Relaxed structures: SnO

The amount of F in a sheet of SnO was varied, by putting it in place of one O atom in cells of 36, 16 and 8 atoms. In each cell the atoms and the in-plane lattice relaxed.

F substituting for O in a sheet of SnO, 5.56% F, relaxed in PBEsol (VASP):
36
Lattice="11.3215 0 0 0 11.3215 0 0 0 15.3236" pbc="T T F"
Sn 5.633 3.808 6.415
Sn 9.462 3.808 6.415
Sn 5.633 11.287 6.415
Sn 9.462 11.287 6.415
Sn 1.887 3.952 6.459
Sn 5.628 7.548 6.51
Sn 9.467 7.548 6.51
Sn 1.887 11.144 6.459
Sn 1.887 7.548 6.567
O 5.679 1.887 7.52
O 9.416 1.887 7.52
O 7.548 3.787 7.562
O 7.548 11.309 7.562
O 0.029 0.029 7.662
O 3.745 0.029 7.662
F 1.887 1.887 7.662
O 0.029 3.745 7.662
O 3.745 3.745 7.662
O 5.646 5.646 7.662
O 9.45 5.646 7.662
O 7.548 7.548 7.662
O 5.646 9.45 7.662
O 9.45 9.45 7.662
O 1.887 5.679 7.803
O 3.787 7.548 7.762
O 11.309 7.548 7.762
O 1.887 9.416 7.803
Sn 7.548 1.887 8.757
Sn 7.548 5.628 8.814
Sn 7.548 9.467 8.814
Sn 3.952 1.887 8.865
Sn 11.144 1.887 8.865
Sn 3.808 5.633 8.909
Sn 11.287 5.633 8.909
Sn 3.808 9.462 8.909
Sn 11.287 9.462 8.909

F substituting for O in a sheet of SnO, 12.5% F, relaxed in PBEsol (VASP):
16
Lattice="7.5483 0 0 0 7.5483 0 0 0 15.3236" pbc="T T F"
Sn 5.661 3.815 6.436
Sn 1.887 3.933 6.445
Sn 1.887 7.39 6.445
Sn 5.661 7.507 6.436
O 5.661 1.887 7.513
O 0.007 0.007 7.662
O 3.767 0.007 7.662
F 1.887 1.887 7.662
O 0.007 3.767 7.662
O 3.767 3.767 7.662
O 5.661 5.661 7.662
O 1.887 5.661 7.81
Sn 3.933 1.887 8.879
Sn 7.39 1.887 8.879
Sn 3.815 5.661 8.888
Sn 7.507 5.661 8.888

F substituting for O in a sheet of SnO, 25% F, relaxed in PBEsol (VASP):
8
Lattice="-3.7553 3.7553 0 -3.7553 -3.7553 0 0 0 15.3236" pbc="T T F"
Sn -5.633 -0.115 6.382
Sn -1.878 0.115 6.382
F -1.878 -1.878 7.662
O -3.755 0 7.662
O 0 0 7.662
O -1.878 1.878 7.662
Sn -3.871 -1.878 8.941
Sn -3.64 1.878 8.941
